Relaxed structures: WP2

The amount of Cl in WP2 was varied, by putting it in place of one P atom (8-fold site) in cells of 36, 18 and 12 atoms. In each cell the atoms and the lattice relaxed.

Cl substituting for P (8-fold site) in WP2 (C2/m), 4.17% Cl, relaxed in r2SCAN:
36
Lattice="-0.5872 4.8004 -6.5567 -0.5872 -4.8004 -6.5567 -8.4764 0 -0.0009" pbc="T T T"
Cl -6.645 0 -11.927
W -9.106 0 -11.75
P -8.34 -1.621 -10.002
P -4.072 0 -10.027
P -8.34 1.621 -10.002
P -1.915 0 -9.662
P -6.14 -1.639 -9.647
P -6.14 1.639 -9.647
W -5.395 -3.149 -7.972
W -5.395 3.149 -7.972
W -1.159 -1.603 -7.911
W -5.409 0 -7.929
W -1.159 1.603 -7.911
P -7.845 -3.211 -7.242
P -3.597 -1.574 -7.199
P -7.851 0 -7.228
P -3.597 1.574 -7.199
P -7.845 3.211 -7.242
P -6.027 -1.61 -5.973
P -6.027 1.61 -5.973
P -1.803 -3.186 -5.91
P -1.784 0 -5.904
P -1.803 3.186 -5.91
W -4.245 -3.182 -5.217
W -8.477 -1.595 -5.208
W -4.225 0 -5.227
W -8.477 1.595 -5.208
W -4.245 3.182 -5.217
P -3.487 -1.61 -3.472
P -7.735 0 -3.451
P -3.487 1.61 -3.472
P -1.326 -1.595 -3.123
P -5.559 0 -3.11
P -1.326 1.595 -3.123
W -0.624 0 -1.346
P -3.105 0 -0.744

Cl substituting for P (8-fold site) in WP2 (C2/m), 4.17% Cl, relaxed in PBEsol:
36
Lattice="-0.5891 4.7306 -6.5394 -0.5891 -4.7306 -6.5394 -8.4475 0 -0.006" pbc="T T T"
Cl -6.636 0 -11.893
W -9.078 0 -11.728
P -8.319 -1.595 -9.974
P -4.068 0 -9.993
P -8.319 1.595 -9.974
P -6.124 -1.612 -9.63
P -1.909 0 -9.638
P -6.124 1.612 -9.63
W -5.38 -3.111 -7.947
W -1.159 -1.583 -7.888
W -5.395 0 -7.908
W -1.159 1.583 -7.888
W -5.38 3.111 -7.947
P -7.804 -3.173 -7.236
P -3.576 -1.555 -7.193
P -7.815 0 -7.222
P -3.576 1.555 -7.193
P -7.804 3.173 -7.236
P -1.816 -3.146 -5.89
P -6.026 -1.586 -5.949
P -1.797 0 -5.879
P -6.026 1.586 -5.949
P -1.816 3.146 -5.89
W -4.241 -3.145 -5.21
W -8.452 -1.574 -5.202
W -4.217 0 -5.218
W -8.452 1.574 -5.202
W -4.241 3.145 -5.21
P -3.483 -1.588 -3.462
P -3.483 1.588 -3.462
P -7.713 0 -3.442
P -1.322 -1.571 -3.121
P -5.538 0 -3.111
P -1.322 1.571 -3.121
W -0.62 0 -1.343
P -3.074 0 -0.745

Cl substituting for P (8-fold site) in WP2 (C2/m), 4.17% Cl, relaxed in HSE06:
36
Lattice="-0.5698 4.7432 -6.5434 -0.5698 -4.7432 -6.5434 -8.4407 0 0.0185" pbc="T T T"
Cl -6.584 0 -11.86
W -9.037 0 -11.705
P -8.276 -1.602 -9.953
P -4.031 0 -9.983
P -8.276 1.602 -9.953
P -6.095 -1.623 -9.625
P -1.886 0 -9.65
P -6.095 1.623 -9.625
W -5.354 -3.121 -7.946
W -1.138 -1.585 -7.9
W -5.372 0 -7.906
W -1.138 1.585 -7.9
W -5.354 3.121 -7.946
P -7.791 -3.182 -7.225
P -3.563 -1.555 -7.187
P -7.798 0 -7.209
P -3.563 1.555 -7.187
P -7.791 3.182 -7.225
P -1.784 -3.152 -5.884
P -5.992 -1.591 -5.945
P -1.768 0 -5.876
P -5.992 1.591 -5.945
P -1.784 3.152 -5.884
W -4.221 -3.155 -5.192
W -8.428 -1.577 -5.176
W -4.192 0 -5.206
W -8.428 1.577 -5.176
W -4.221 3.155 -5.192
P -3.465 -1.591 -3.448
P -7.694 0 -3.417
P -3.465 1.591 -3.448
P -1.317 -1.578 -3.127
P -5.533 0 -3.107
P -1.317 1.578 -3.127
W -0.618 0 -1.35
P -3.084 0 -0.751

Cl substituting for P (8-fold site) in WP2 (C2/m), 8.33% Cl, relaxed in r2SCAN:
18
Lattice="4.2377 -4.8076 0.0056 -4.2377 -4.8076 -0.0056 3.6429 0 -6.5938" pbc="T T T"
P 2.436 -7.991 -6.013
P 2.436 -1.624 -6.013
Cl 2.43 -4.808 -5.386
W -0.026 -4.808 -5.257
W 4.222 -6.414 -5.247
W 4.222 -3.201 -5.247
P 0.726 -6.446 -3.497
P 4.993 -4.808 -3.484
P 0.726 -3.17 -3.497
P 2.92 -6.446 -3.116
P -1.315 -4.808 -3.127
P 2.92 -3.17 -3.116
W -0.559 -6.47 -1.427
W 3.607 -4.808 -1.375
W -0.559 -3.145 -1.427
P 1.133 -4.808 -0.759
P 1.237 -8.06 -0.68
P 1.237 -1.556 -0.68

Cl substituting for P (8-fold site) in WP2 (C2/m), 8.33% Cl, relaxed in PBEsol:
18
Lattice="4.2222 -4.7361 0.0098 -4.2222 -4.7361 -0.0098 3.623 0 -6.5686" pbc="T T T"
P 2.403 -7.878 -5.984
P 2.403 -1.594 -5.984
Cl 2.405 -4.736 -5.364
W 4.196 -6.314 -5.232
W -0.03 -4.736 -5.245
W 4.196 -3.158 -5.232
P 0.716 -6.348 -3.481
P 4.967 -4.736 -3.461
P 0.716 -3.124 -3.481
P 2.906 -6.345 -3.108
P -1.307 -4.736 -3.12
P 2.906 -3.127 -3.108
W -0.557 -6.368 -1.416
W 3.595 -4.736 -1.364
W -0.557 -3.104 -1.416
P 1.148 -4.736 -0.752
P 1.25 -7.942 -0.686
P 1.25 -1.53 -0.686

Cl substituting for P (8-fold site) in WP2 (C2/m), 8.33% Cl, relaxed in HSE06:
18
Lattice="4.2198 -4.7533 -0.0023 -4.2198 -4.7533 0.0023 3.6397 0 -6.5839" pbc="T T T"
P 2.434 -7.901 -6
P 2.434 -1.605 -6
Cl 2.432 -4.753 -5.357
W 4.21 -6.336 -5.236
W -0.008 -4.753 -5.242
W 4.21 -3.171 -5.236
P 0.734 -6.374 -3.479
P 4.976 -4.753 -3.47
P 0.734 -3.133 -3.479
P 2.91 -6.376 -3.122
P -1.308 -4.753 -3.13
P 2.91 -3.13 -3.122
W -0.555 -6.388 -1.423
W 3.593 -4.753 -1.384
W -0.555 -3.118 -1.423
P 1.137 -4.753 -0.768
P 1.236 -7.979 -0.692
P 1.236 -1.528 -0.692

Cl substituting for P (8-fold site) in WP2 (C2/m), 12.5% Cl, relaxed in r2SCAN:
12
Lattice="-4.2102 1.6149 0.0111 0.0083 6.4823 -0.0057 -0.5656 -1.6154 -6.6295" pbc="T T T"
P -1.761 3.256 -6.074
Cl -1.798 -0.003 -5.482
W -4.192 3.282 -5.279
W -4.205 6.431 -5.257
P -3.465 1.64 -3.528
P -3.473 4.835 -3.516
P -1.277 1.656 -3.109
P -1.28 4.829 -3.14
W -0.567 -0.06 -1.456
W -0.567 3.308 -1.428
P -3.067 3.233 -0.764
P -2.952 6.483 -0.713

Cl substituting for P (8-fold site) in WP2 (C2/m), 12.5% Cl, relaxed in PBEsol:
12
Lattice="-4.1953 1.5875 0.006 0.0072 6.3697 -0.0062 -0.5711 -1.5868 -6.6113" pbc="T T T"
P -1.779 3.197 -6.051
Cl -1.808 0 -5.479
W -4.191 3.215 -5.272
W -4.199 6.332 -5.255
P -3.463 1.611 -3.51
P -3.466 4.752 -3.507
P -1.276 1.624 -3.11
P -1.281 4.748 -3.138
W -0.567 -0.05 -1.445
W -0.562 3.242 -1.419
P -3.034 3.177 -0.762
P -2.93 6.375 -0.721

Cl substituting for P (8-fold site) in WP2 (C2/m), 12.5% Cl, relaxed in HSE06:
12
Lattice="-4.1885 1.593 0.0156 0.0107 6.4008 -0.0157 -0.5523 -1.5851 -6.6165" pbc="T T T"
P -1.739 3.216 -6.073
Cl -1.777 0.003 -5.435
W -4.17 3.221 -5.263
W -4.171 6.374 -5.254
P -3.44 1.621 -3.505
P -3.447 4.776 -3.505
P -1.27 1.641 -3.116
P -1.268 4.773 -3.15
W -0.565 -0.041 -1.456
W -0.557 3.261 -1.432
P -3.042 3.188 -0.787
P -2.935 6.418 -0.723
